Relaxed structures: SrSiO3

In SrSiO3, every Sr atom was replaced by Ba or Pb. Each began in the structure of SrSiO3, and the atoms and the lattice relaxed within its symmetry.

SrSiO3 (Pm-3m), relaxed in WC (Quantum ESPRESSO):
{"group": "Pm-3m", "cell": {"a": 3.655}, "sites": [["O", "3c", 0, 0.5, 0.5], ["Si", "1b", 0.5, 0.5, 0.5], ["Sr", "1a", 0, 0, 0]]}

SrSiO3 (Pm-3m), relaxed in GAM (VASP):
{"group": "Pm-3m", "cell": {"a": 3.705}, "sites": [["O", "3c", 0, 0.5, 0.5], ["Si", "1b", 0.5, 0.5, 0.5], ["Sr", "1a", 0, 0, 0]]}

SrSiO3 (Pm-3m), relaxed in MS2 (GPAW):
{"group": "Pm-3m", "cell": {"a": 3.67}, "sites": [["O", "3c", 0, 0.5, 0.5], ["Si", "1b", 0.5, 0.5, 0.5], ["Sr", "1a", 0, 0, 0]]}

BaSiO3 (Pm-3m), unstable to distortion according to a learned potential, relaxed in HSE06 (VASP):
{"group": "Pm-3m", "cell": {"a": 3.775}, "sites": [["Ba", "1a", 0, 0, 0], ["O", "3c", 0, 0.5, 0.5], ["Si", "1b", 0.5, 0.5, 0.5]]}

BaSiO3 (Pm-3m), unstable to distortion according to a learned potential, relaxed in PBEsol (VASP):
{"group": "Pm-3m", "cell": {"a": 3.777}, "sites": [["Ba", "1a", 0, 0, 0], ["O", "3c", 0, 0.5, 0.5], ["Si", "1b", 0.5, 0.5, 0.5]]}

BaSiO3 (Pm-3m), unstable to distortion according to a learned potential, relaxed in r2SCAN (VASP):
{"group": "Pm-3m", "cell": {"a": 3.791}, "sites": [["Ba", "1a", 0, 0, 0], ["O", "3c", 0, 0.5, 0.5], ["Si", "1b", 0.5, 0.5, 0.5]]}

BaSiO3 (Pm-3m), unstable to distortion according to a learned potential, relaxed in WC (Quantum ESPRESSO):
{"group": "Pm-3m", "cell": {"a": 3.788}, "sites": [["Ba", "1a", 0, 0, 0], ["O", "3c", 0, 0.5, 0.5], ["Si", "1b", 0.5, 0.5, 0.5]]}

BaSiO3 (Pm-3m), unstable to distortion according to a learned potential, relaxed in GAM (VASP):
{"group": "Pm-3m", "cell": {"a": 3.846}, "sites": [["Ba", "1a", 0, 0, 0], ["O", "3c", 0, 0.5, 0.5], ["Si", "1b", 0.5, 0.5, 0.5]]}

BaSiO3 (Pm-3m), unstable to distortion according to a learned potential, relaxed in MS2 (GPAW):
{"group": "Pm-3m", "cell": {"a": 3.804}, "sites": [["Ba", "1a", 0, 0, 0], ["O", "3c", 0, 0.5, 0.5], ["Si", "1b", 0.5, 0.5, 0.5]]}

PbSiO3 (Pm-3m), relaxed in HSE06 (VASP):
{"group": "Pm-3m", "cell": {"a": 3.701}, "sites": [["O", "3c", 0, 0.5, 0.5], ["Pb", "1a", 0, 0, 0], ["Si", "1b", 0.5, 0.5, 0.5]]}

PbSiO3 (Pm-3m), relaxed in WC (Quantum ESPRESSO):
{"group": "Pm-3m", "cell": {"a": 3.711}, "sites": [["O", "3c", 0, 0.5, 0.5], ["Pb", "1a", 0, 0, 0], ["Si", "1b", 0.5, 0.5, 0.5]]}

PbSiO3 (Pm-3m), relaxed in GAM (VASP):
{"group": "Pm-3m", "cell": {"a": 3.767}, "sites": [["O", "3c", 0, 0.5, 0.5], ["Pb", "1a", 0, 0, 0], ["Si", "1b", 0.5, 0.5, 0.5]]}

PbSiO3 (Pm-3m), relaxed in MS2 (GPAW):
{"group": "Pm-3m", "cell": {"a": 3.71}, "sites": [["O", "3c", 0, 0.5, 0.5], ["Pb", "1a", 0, 0, 0], ["Si", "1b", 0.5, 0.5, 0.5]]}

BaSiO3 (Pm-3m), held on the lattice of SrSiO3, relaxed in HSE06 (VASP):
{"group": "Pm-3m", "cell": {"a": 3.653}, "sites": [["Ba", "1a", 0, 0, 0], ["O", "3c", 0, 0.5, 0.5], ["Si", "1b", 0.5, 0.5, 0.5]]}

BaSiO3 (Pm-3m), held on the lattice of SrSiO3, relaxed in PBEsol (VASP):
{"group": "Pm-3m", "cell": {"a": 3.658}, "sites": [["Ba", "1a", 0, 0, 0], ["O", "3c", 0, 0.5, 0.5], ["Si", "1b", 0.5, 0.5, 0.5]]}

BaSiO3 (Pm-3m), held on the lattice of SrSiO3, relaxed in r2SCAN (VASP):
{"group": "Pm-3m", "cell": {"a": 3.662}, "sites": [["Ba", "1a", 0, 0, 0], ["O", "3c", 0, 0.5, 0.5], ["Si", "1b", 0.5, 0.5, 0.5]]}

BaSiO3 (Pm-3m), held on the lattice of SrSiO3, relaxed in WC (Quantum ESPRESSO):
{"group": "Pm-3m", "cell": {"a": 3.655}, "sites": [["Ba", "1a", 0, 0, 0], ["O", "3c", 0, 0.5, 0.5], ["Si", "1b", 0.5, 0.5, 0.5]]}

BaSiO3 (Pm-3m), held on the lattice of SrSiO3, relaxed in GAM (VASP):
{"group": "Pm-3m", "cell": {"a": 3.705}, "sites": [["Ba", "1a", 0, 0, 0], ["O", "3c", 0, 0.5, 0.5], ["Si", "1b", 0.5, 0.5, 0.5]]}

BaSiO3 (Pm-3m), held on the lattice of SrSiO3, relaxed in MS2 (GPAW):
{"group": "Pm-3m", "cell": {"a": 3.67}, "sites": [["Ba", "1a", 0, 0, 0], ["O", "3c", 0, 0.5, 0.5], ["Si", "1b", 0.5, 0.5, 0.5]]}
